Relaxed structures: SnGe9Si2

In SnGe9Si2, one Sn atom in 4 was replaced by Ga, Sb or Bi. All runs used one cell of 48 atoms, in which the atoms and the lattice relaxed.

SnGe9Si2 (P3m1), relaxed in PBEsol (GPAW):
{"group": "P3m1", "cell": {"a": 4.023, "c": 19.92}, "sites": [["Ge", "1b", "1/3", "2/3", 0.1777], ["Ge", "1b", "1/3", "2/3", 0.647], ["Ge", "1b", "1/3", "2/3", 0.853], ["Ge", "1b", "1/3", "2/3", 0.9771], ["Ge", "1c", "2/3", "1/3", 0.0182], ["Ge", "1c", "2/3", "1/3", 0.3639], ["Ge", "1c", "2/3", "1/3", 0.4874], ["Ge", "1c", "2/3", "1/3", 0.6881], ["Ge", "1c", "2/3", "1/3", 0.8121], ["Si", "1b", "1/3", "2/3", 0.5256], ["Si", "1c", "2/3", "1/3", 0.1397], ["Sn", "1b", "1/3", "2/3", 0.3103]]}

Ga substituting for Sn in SnGe9Si2 (P3m1), 1 in 4, spin-polarized, relaxed in PBEsol (GPAW):
{"group": "P3m1", "cell": {"a": 8.002, "c": 19.914}, "sites": [["Ga", "1a", 0, 0, 0.3076], ["Ge", "1a", 0, 0, 0.1838], ["Ge", "1a", 0, 0, 0.6469], ["Ge", "1a", 0, 0, 0.8531], ["Ge", "1a", 0, 0, 0.977], ["Ge", "1c", "2/3", "1/3", 0.0196], ["Ge", "1c", "2/3", "1/3", 0.3625], ["Ge", "1c", "2/3", "1/3", 0.4857], ["Ge", "1c", "2/3", "1/3", 0.6879], ["Ge", "1c", "2/3", "1/3", 0.8118], ["Ge", "3d", 0, 0.5, 0.6457], ["Ge", "3d", 0.0012, 0.5006, 0.1787], ["Ge", "3d", 0.1563, 0.3125, 0.3622], ["Ge", "3d", 0.1661, 0.3322, 0.4852], ["Ge", "3d", 0.1664, 0.3327, 0.0194], ["Ge", "3d", 0.1669, 0.3338, 0.812], ["Ge", "3d", 0.167, 0.3339, 0.6882], ["Ge", "3d", 0.5, 0, 0.9776], ["Ge", "3d", 0.5001, 0.0003, 0.8537], ["Si", "1a", 0, 0, 0.5258], ["Si", "1c", "2/3", "1/3", 0.1412], ["Si", "3d", 0.0005, 0.5003, 0.5242], ["Si", "3d", 0.1649, 0.3299, 0.1409], ["Sn", "3d", 0.0067, 0.5033, 0.3111]]}

Sb substituting for Sn in SnGe9Si2 (P3m1), 1 in 4, relaxed in PBEsol (GPAW):
{"group": "P3m1", "cell": {"a": 8.046, "c": 19.966}, "sites": [["Ge", "1a", 0, 0, 0.1747], ["Ge", "1a", 0, 0, 0.6474], ["Ge", "1a", 0, 0, 0.8529], ["Ge", "1a", 0, 0, 0.9769], ["Ge", "1c", "2/3", "1/3", 0.0173], ["Ge", "1c", "2/3", "1/3", 0.3663], ["Ge", "1c", "2/3", "1/3", 0.4896], ["Ge", "1c", "2/3", "1/3", 0.6885], ["Ge", "1c", "2/3", "1/3", 0.8123], ["Ge", "3d", 0.0003, 0.5001, 0.8534], ["Ge", "3d", 0.0003, 0.5002, 0.9773], ["Ge", "3d", 0.1663, 0.3325, 0.0184], ["Ge", "3d", 0.1663, 0.3326, 0.4887], ["Ge", "3d", 0.1667, 0.3334, 0.688], ["Ge", "3d", 0.1667, 0.3335, 0.8119], ["Ge", "3d", 0.1704, 0.3407, 0.3645], ["Ge", "3d", 0.5003, 0.0005, 0.647], ["Ge", "3d", 0.5006, 0.0012, 0.1763], ["Sb", "1a", 0, 0, 0.3108], ["Si", "1a", 0, 0, 0.5266], ["Si", "1c", "2/3", "1/3", 0.1378], ["Si", "3d", 0.1676, 0.3353, 0.1393], ["Si", "3d", 0.5, 0, 0.5262], ["Sn", "3d", 0.5028, 0.0056, 0.3087]]}

Bi substituting for Sn in SnGe9Si2 (P3m1), 1 in 4, relaxed in PBEsol (GPAW):
{"group": "P3m1", "cell": {"a": 8.053, "c": 20.019}, "sites": [["Bi", "1a", 0, 0, 0.3095], ["Ge", "1a", 0, 0, 0.1702], ["Ge", "1a", 0, 0, 0.6471], ["Ge", "1a", 0, 0, 0.8532], ["Ge", "1a", 0, 0, 0.977], ["Ge", "1c", "2/3", "1/3", 0.0173], ["Ge", "1c", "2/3", "1/3", 0.3663], ["Ge", "1c", "2/3", "1/3", 0.4896], ["Ge", "1c", "2/3", "1/3", 0.6887], ["Ge", "1c", "2/3", "1/3", 0.8122], ["Ge", "3d", 0.0001, 0.5001, 0.853], ["Ge", "3d", 0.1665, 0.333, 0.6883], ["Ge", "3d", 0.1665, 0.3331, 0.8119], ["Ge", "3d", 0.1668, 0.3337, 0.0176], ["Ge", "3d", 0.167, 0.334, 0.4897], ["Ge", "3d", 0.1734, 0.3468, 0.3663], ["Ge", "3d", 0.5, 0.0001, 0.9766], ["Ge", "3d", 0.5004, 0.0007, 0.6476], ["Ge", "3d", 0.5006, 0.0012, 0.1764], ["Si", "1a", 0, 0, 0.5265], ["Si", "1c", "2/3", "1/3", 0.1378], ["Si", "3d", 0.1682, 0.3364, 0.1381], ["Si", "3d", 0.5004, 0.0008, 0.5272], ["Sn", "3d", 0.5024, 0.0048, 0.3089]]}
